Relaxed structures: Zn8SSe7

One point defect at a time was put into Zn8SSe7: Se vacancy (site 3 of 5); Se vacancy (site 5 of 5); S-on-Se antisite (site 5 of 5). The perfect cell has 32 atoms. Its lattice was held, and the atoms relaxed.

Zn8SSe7 (Cm), relaxed in r2SCAN:
{"group": "Cm", "cell": {"a": 13.06, "b": 7.95, "c": 6.885, "beta": 90.0}, "sites": [["S", "2a", 0.0628, 0.5, 0.8317], ["Se", "2a", 0.0616, 0, 0.8336], ["Se", "2a", 0.3112, 0.5, 0.1649], ["Se", "2a", 0.3151, 0, 0.1649], ["Se", "4b", 0.0629, 0.2519, 0.334], ["Se", "4b", 0.3127, 0.2503, 0.6684], ["Zn", "2a", 0.0033, 0.5, 0.1544], ["Zn", "2a", 0.2437, 0.5, 0.8326], ["Zn", "2a", 0.2484, 0, 0.8337], ["Zn", "2a", 0.499, 0.5, 0.1689], ["Zn", "4b", 0.0012, 0.2577, 0.6716], ["Zn", "4b", 0.2506, 0.2487, 0.3336]]}

Zn8SSe7 (started in Cm), relaxed in PBEsol (doubtful: it relaxed to a cell whose proportions differ from the given one's by over 8%):
32
Lattice="0 7.9031 0.0006 6.4896 -3.9521 -6.8453 -6.4902 -3.9521 -6.8459" pbc="T T T"
Zn -0.047 -3.953 -12.637
Zn 0.013 -0.001 -12.534
Se -0.816 -5.913 -11.404
Se -0.816 -1.992 -11.404
Se -4.06 -1.979 -9.115
Zn -0.016 -2.039 -9.092
Se 2.43 -1.974 -9.114
Se -4.06 1.978 -9.114
Zn -0.016 2.038 -9.092
Se 2.43 1.973 -9.114
Zn -3.162 -3.952 -7.992
S -0.815 -3.952 -7.998
Zn 3.266 -3.952 -7.984
Zn -3.224 -0.001 -7.984
Se -0.798 -0.001 -7.985
Zn 3.328 -0.001 -7.992
Zn -0.047 3.951 -5.791
Se -4.093 0 -5.717
Zn 0.013 0 -5.689
Se 2.451 0 -5.717
Se -4.039 3.951 -5.717
Se 2.397 3.951 -5.717
Zn -3.253 -1.965 -4.562
Se -0.816 -1.991 -4.558
Zn 3.236 -1.987 -4.562
Zn -3.254 1.965 -4.562
Se -0.816 1.99 -4.558
Zn 3.236 1.986 -4.561
Zn -0.016 2.038 -2.247
Zn -0.016 5.864 -2.246
S -0.815 3.951 -1.153
Se -0.797 0 -1.14

Zn8SSe7 (Cm), relaxed in HSE06:
{"group": "Cm", "cell": {"a": 13.119, "b": 8.006, "c": 6.933, "beta": 90.0}, "sites": [["S", "2a", 0.0627, 0.5, 0.8317], ["Se", "2a", 0.0614, 0, 0.8336], ["Se", "2a", 0.3112, 0.5, 0.165], ["Se", "2a", 0.3149, 0, 0.1649], ["Se", "4b", 0.0627, 0.2519, 0.334], ["Se", "4b", 0.3126, 0.2502, 0.6684], ["Zn", "2a", 0.0034, 0.5, 0.1546], ["Zn", "2a", 0.244, 0.5, 0.8326], ["Zn", "2a", 0.2485, 0, 0.8337], ["Zn", "2a", 0.4992, 0.5, 0.1689], ["Zn", "4b", 0.0013, 0.2576, 0.6715], ["Zn", "4b", 0.2507, 0.2488, 0.3336]]}

A neutral Se vacancy (site 3 of 5) in Zn8SSe7 (Cm), 32-atom cell, relaxed in r2SCAN:
31
Lattice="0 7.9498 0.0001 6.5299 -3.975 -6.8843 -6.5304 -3.975 -6.8848" pbc="T T T"
Zn -0.039 -3.972 -12.691
Zn 0.778 0.007 -12.319
Se -0.736 -6.008 -11.486
Se -0.732 -1.932 -11.488
Se -4.127 -1.94 -9.192
Se -4.129 1.942 -9.192
Se 2.453 1.985 -9.156
Zn -0.01 -2.052 -9.145
Se 2.451 -1.983 -9.15
Zn -0.007 2.055 -9.143
Zn -3.082 -3.974 -8.5
S -0.836 -3.974 -8.032
Zn 3.426 -3.976 -8.05
Zn -3.244 0.002 -7.956
Se -0.808 0.001 -8.02
Zn 3.307 0.003 -7.98
Zn -0.062 3.978 -5.76
Se 2.403 3.976 -5.797
Se -4.126 -0.004 -5.698
Zn -0.089 -0.003 -5.677
Se 2.427 0.001 -5.676
Zn -3.561 -2.317 -4.677
Zn -3.541 2.275 -4.663
Se -1.004 -2.04 -4.601
Zn 3.322 -2.042 -4.619
Se -0.994 2.038 -4.6
Zn 3.323 2.046 -4.619
Zn -0.129 2.016 -2.27
Zn -0.132 5.935 -2.273
S -0.852 3.976 -1.144
Se -0.653 0.001 -0.986

A neutral Se vacancy (site 3 of 5) in Zn8SSe7 (Cm), 32-atom cell, relaxed in PBEsol (doubtful: it relaxed to a cell whose proportions differ from the given one's by over 8%):
31
Lattice="0 7.9031 0.0006 6.4896 -3.9521 -6.8453 -6.4902 -3.9521 -6.8459" pbc="T T T"
Zn -0.034 -3.951 -12.624
Zn 0.768 0.002 -12.267
Se -0.721 -5.981 -11.426
Se -0.719 -1.92 -11.427
Zn -0.008 -2.046 -9.09
Se 2.441 -1.973 -9.104
Se -4.106 -1.924 -9.141
Se -4.107 1.924 -9.141
Zn -0.007 2.046 -9.089
Se 2.442 1.973 -9.107
Zn -3.072 -3.952 -8.434
S -0.829 -3.952 -7.983
Zn 3.414 -3.952 -8.007
Se -0.799 0 -7.976
Zn -3.224 0 -7.904
Zn 3.284 0.001 -7.932
Se 2.39 3.952 -5.768
Se -4.094 -0.002 -5.654
Zn -0.062 3.953 -5.726
Zn -0.092 -0.002 -5.643
Se 2.41 0 -5.639
Zn -3.546 -2.317 -4.659
Zn -3.537 2.298 -4.652
Se -1.006 -2.028 -4.573
Zn 3.306 -2.032 -4.59
Se -1.002 2.027 -4.572
Zn 3.307 2.033 -4.59
Zn -0.131 2.007 -2.259
Zn -0.132 5.897 -2.26
S -0.849 3.952 -1.135
Se -0.633 0 -0.963

A neutral Se vacancy (site 5 of 5) in Zn8SSe7 (Cm), 32-atom cell, relaxed in r2SCAN:
31
Lattice="0 7.9498 0.0001 6.5299 -3.975 -6.8843 -6.5304 -3.975 -6.8848" pbc="T T T"
Zn -0.081 -3.975 -12.712
Zn 0.155 0.001 -12.633
Se -0.787 -5.99 -11.491
Se -0.786 -1.96 -11.492
Se -4.066 -1.926 -9.341
Se -4.065 1.925 -9.344
Zn 0.04 -2.015 -9.157
Zn 0.041 2.015 -9.158
Se 2.489 -2.103 -9.012
Se 2.489 2.105 -9.011
Zn -3.23 -3.976 -8.23
S -0.849 -3.975 -8.121
Zn -3.267 0.001 -8.052
Se -0.809 0 -8.034
Zn 3.282 0.001 -8.04
Zn 3.265 -3.973 -7.281
Se -4.134 0 -5.756
Zn 0.124 0 -5.783
Se -3.93 3.975 -5.763
Zn -0.673 3.975 -5.844
Se 2.552 -0.001 -5.706
Zn 3.281 -2.372 -4.879
Zn 3.283 2.361 -4.873
Se -0.805 -1.954 -4.573
Se -0.805 1.954 -4.573
Zn -3.291 -1.916 -4.487
Zn -3.291 1.917 -4.487
Zn 0.009 2.058 -2.222
Zn 0.01 5.892 -2.223
S -0.839 3.975 -1.166
Se -0.797 0 -1.113

A neutral Se vacancy (site 5 of 5) in Zn8SSe7 (Cm), 32-atom cell, relaxed in PBEsol (doubtful: it relaxed to a cell whose proportions differ from the given one's by over 8%):
31
Lattice="0 7.9031 0.0006 6.4896 -3.9521 -6.8453 -6.4902 -3.9521 -6.8459" pbc="T T T"
Zn -0.092 -3.953 -12.641
Zn 0.164 0 -12.562
Se -0.785 -5.96 -11.426
Se -0.784 -1.945 -11.426
Se -4.039 -1.912 -9.299
Se -4.039 1.911 -9.301
Zn 0.04 -2.004 -9.104
Zn 0.04 2.003 -9.104
Se 2.478 -2.1 -8.951
Se 2.478 2.101 -8.95
Zn -3.208 -3.953 -8.19
S -0.844 -3.952 -8.083
Zn -3.25 0 -8.004
Se -0.804 0 -7.987
Zn 3.258 0 -7.986
Zn 3.247 -3.95 -7.243
Zn 0.135 0 -5.751
Zn -0.688 3.952 -5.812
Se -4.118 0 -5.723
Se 2.551 -0.001 -5.659
Se -3.891 3.952 -5.731
Zn 3.257 -2.387 -4.862
Zn 3.258 2.378 -4.857
Zn -3.269 -1.901 -4.458
Se -0.799 -1.935 -4.543
Zn -3.269 1.901 -4.458
Se -0.799 1.935 -4.543
Zn 0.01 2.05 -2.207
Zn 0.011 5.853 -2.207
S -0.84 3.952 -1.159
Se -0.794 0 -1.105

A neutral S-on-Se antisite (site 5 of 5) in Zn8SSe7 (Cm), 32-atom cell, relaxed in r2SCAN:
32
Lattice="0 7.9498 0 6.5299 -3.9749 -6.8843 -6.5305 -3.9749 -6.8848" pbc="T T T"
Zn -0.059 -3.975 -12.7
Zn 0.026 0 -12.607
Se -0.844 -5.957 -11.476
Se -0.844 -1.992 -11.476
Se -4.085 -1.987 -9.185
Zn -0.021 -2.044 -9.153
Se 2.445 -1.997 -9.155
Se -4.085 1.987 -9.185
Zn -0.021 2.044 -9.153
Se 2.445 1.997 -9.155
Zn -3.166 -3.975 -8.05
S -0.796 -3.975 -8.032
Zn -3.257 0 -8.027
Se -0.813 0 -8.03
Zn 3.338 0 -8.039
Zn 3.249 -3.975 -7.947
Se -4.053 3.975 -5.753
Zn 0.047 3.975 -5.819
Se -4.12 0 -5.741
Zn 0.017 0 -5.725
Se 2.468 0 -5.747
S 2.418 3.975 -5.747
Zn 3.223 -2.059 -4.629
Zn -3.258 -1.977 -4.583
Se -0.799 -2.013 -4.59
Zn -3.258 1.977 -4.583
Se -0.799 2.013 -4.59
Zn 3.223 2.059 -4.629
Zn -0.02 2.043 -2.254
Zn -0.02 5.907 -2.254
S -0.824 3.975 -1.158
Se -0.828 0 -1.133

A neutral S-on-Se antisite (site 5 of 5) in Zn8SSe7 (Cm), 32-atom cell, relaxed in PBEsol (doubtful: it relaxed to a cell whose proportions differ from the given one's by over 8%):
32
Lattice="0 7.9031 0.0006 6.4896 -3.9521 -6.8453 -6.4902 -3.9521 -6.8459" pbc="T T T"
Zn -0.062 -3.953 -12.631
Zn 0.027 -0.001 -12.535
Se -0.839 -5.924 -11.411
Se -0.839 -1.982 -11.41
Se -4.06 -1.977 -9.133
Zn -0.022 -2.035 -9.101
Se 2.43 -1.986 -9.103
Se -4.06 1.976 -9.133
Zn -0.022 2.033 -9.1
Se 2.43 1.985 -9.103
Zn -3.142 -3.952 -8.005
S -0.789 -3.952 -7.986
Zn -3.237 -0.001 -7.982
Se -0.807 -0.001 -7.985
Zn 3.319 -0.001 -7.993
Zn 3.228 -3.952 -7.9
Zn 0.047 3.951 -5.788
Se -4.098 0 -5.709
Zn 0.017 0 -5.692
Se 2.455 0 -5.714
Se -4.026 3.951 -5.721
S 2.402 3.951 -5.714
Zn -3.237 -1.965 -4.557
Se -0.793 -2.002 -4.564
Zn 3.201 -2.05 -4.603
Zn -3.238 1.964 -4.556
Se -0.793 2.001 -4.564
Zn 3.201 2.049 -4.603
Zn -0.021 2.032 -2.239
Zn -0.021 5.871 -2.239
S -0.819 3.951 -1.152
Se -0.823 0 -1.127

A neutral S-on-Se antisite (site 5 of 5) in Zn8SSe7 (Cm), 32-atom cell, relaxed in HSE06:
32
Lattice="0 8.0064 0 6.5595 -4.0032 -6.9325 -6.5599 -4.0032 -6.9329" pbc="T T T"
Zn -0.06 -4.003 -12.788
Zn 0.024 0 -12.695
Se -0.845 -6 -11.557
Se -0.845 -2.007 -11.557
Zn -0.023 -2.058 -9.218
Se -4.102 -2 -9.249
Se 2.459 -2.012 -9.22
Se -4.102 2 -9.249
Se 2.459 2.012 -9.22
Zn -0.023 2.058 -9.218
Zn -3.184 -4.003 -8.106
S -0.798 -4.003 -8.088
Zn -3.273 0 -8.084
Se -0.814 0 -8.087
Zn 3.349 0 -8.095
Zn 3.263 -4.003 -8.004
Zn 0.045 4.003 -5.858
Se -4.136 0 -5.781
Zn 0.014 0 -5.765
Se 2.48 0 -5.787
Se -4.07 4.003 -5.792
S 2.432 4.003 -5.788
Zn 3.236 -2.072 -4.66
Zn 3.236 2.072 -4.66
Zn -3.275 -1.992 -4.615
Se -0.801 -2.027 -4.623
Zn -3.275 1.992 -4.615
Se -0.801 2.027 -4.623
Zn -0.022 2.057 -2.27
Zn -0.022 5.95 -2.27
S -0.826 4.003 -1.166
Se -0.829 0 -1.141
